Relaxed structures: Nb4SiC2P

In Nb4SiC2P, one Si atom in 4 was replaced by Ge, As or Sn. All runs used one cell of 32 atoms, in which the atoms and the lattice relaxed.

Ge substituting for Si in Nb4SiC2P (P-6m2), 1 in 4, relaxed in r2SCAN (VASP):
{"group": "P-6m2", "cell": {"a": 6.568, "c": 11.852}, "sites": [["C", "2h", "1/3", "2/3", 0.2547], ["C", "6n", 0.334, 0.167, 0.2539], ["Ge", "1a", 0, 0, 0], ["Nb", "2g", 0, 0, 0.354], ["Nb", "2i", "2/3", "1/3", 0.1558], ["Nb", "6n", 0.1678, 0.3356, 0.1579], ["Nb", "6n", 0.5002, 0.0003, 0.3542], ["P", "1f", "2/3", "1/3", 0.5], ["P", "3k", 0.1666, 0.3332, 0.5], ["Si", "3j", 0.002, 0.501, 0]]}

Ge substituting for Si in Nb4SiC2P (P-6m2), 1 in 4, relaxed in PBEsol (GPAW):
{"group": "P-6m2", "cell": {"a": 6.472, "c": 11.924}, "sites": [["C", "2h", "1/3", "2/3", 0.2555], ["C", "6n", 0.3342, 0.1671, 0.2546], ["Ge", "1a", 0, 0, 0], ["Nb", "2g", 0, 0, 0.3542], ["Nb", "2i", "2/3", "1/3", 0.1575], ["Nb", "6n", 0.1676, 0.3353, 0.1598], ["Nb", "6n", 0.5002, 0.0004, 0.3544], ["P", "1f", "2/3", "1/3", 0.5], ["P", "3k", 0.1666, 0.3331, 0.5], ["Si", "3j", 0.0028, 0.5014, 0]]}

As substituting for Si in Nb4SiC2P (P-6m2), 1 in 4, relaxed in r2SCAN (VASP):
{"group": "P-6m2", "cell": {"a": 6.586, "c": 11.788}, "sites": [["As", "1a", 0, 0, 0], ["C", "2h", "1/3", "2/3", 0.2536], ["C", "6n", 0.3351, 0.1676, 0.2534], ["Nb", "2g", 0, 0, 0.3535], ["Nb", "2i", "2/3", "1/3", 0.1547], ["Nb", "6n", 0.0004, 0.5002, 0.3535], ["Nb", "6n", 0.1675, 0.335, 0.1568], ["P", "1f", "2/3", "1/3", 0.5], ["P", "3k", 0.1664, 0.3328, 0.5], ["Si", "3j", 0.0022, 0.5011, 0]]}

As substituting for Si in Nb4SiC2P (P-6m2), 1 in 4, relaxed in PBEsol (GPAW):
{"group": "P-6m2", "cell": {"a": 6.5, "c": 11.813}, "sites": [["As", "1a", 0, 0, 0], ["C", "2h", "1/3", "2/3", 0.2539], ["C", "6n", 0.335, 0.1675, 0.2538], ["Nb", "2g", 0, 0, 0.3536], ["Nb", "2i", "2/3", "1/3", 0.1559], ["Nb", "6n", 0, 0.5, 0.3535], ["Nb", "6n", 0.1669, 0.3339, 0.1578], ["P", "1f", "2/3", "1/3", 0.5], ["P", "3k", 0.1664, 0.3329, 0.5], ["Si", "3j", 0.0023, 0.5011, 0]]}

Sn substituting for Si in Nb4SiC2P (P-6m2), 1 in 4, relaxed in r2SCAN (VASP):
{"group": "P-6m2", "cell": {"a": 6.555, "c": 12.072}, "sites": [["C", "2h", "1/3", "2/3", 0.2611], ["C", "6n", 0.3363, 0.1681, 0.2566], ["Nb", "2g", 0, 0, 0.3559], ["Nb", "2i", "2/3", "1/3", 0.1572], ["Nb", "6n", 0.1713, 0.3425, 0.1659], ["Nb", "6n", 0.501, 0.0019, 0.3566], ["P", "1f", "2/3", "1/3", 0.5], ["P", "3k", 0.1662, 0.3323, 0.5], ["Si", "3j", 0.0091, 0.5045, 0], ["Sn", "1a", 0, 0, 0]]}

Sn substituting for Si in Nb4SiC2P (P-6m2), 1 in 4, relaxed in PBEsol (GPAW):
{"group": "P-6m2", "cell": {"a": 6.455, "c": 12.153}, "sites": [["C", "2h", "1/3", "2/3", 0.2619], ["C", "6n", 0.3364, 0.1682, 0.2574], ["Nb", "2g", 0, 0, 0.3561], ["Nb", "2i", "2/3", "1/3", 0.1588], ["Nb", "6n", 0.1708, 0.3417, 0.1674], ["Nb", "6n", 0.5011, 0.0023, 0.357], ["P", "1f", "2/3", "1/3", 0.5], ["P", "3k", 0.1662, 0.3323, 0.5], ["Si", "3j", 0.0119, 0.506, 0], ["Sn", "1a", 0, 0, 0]]}
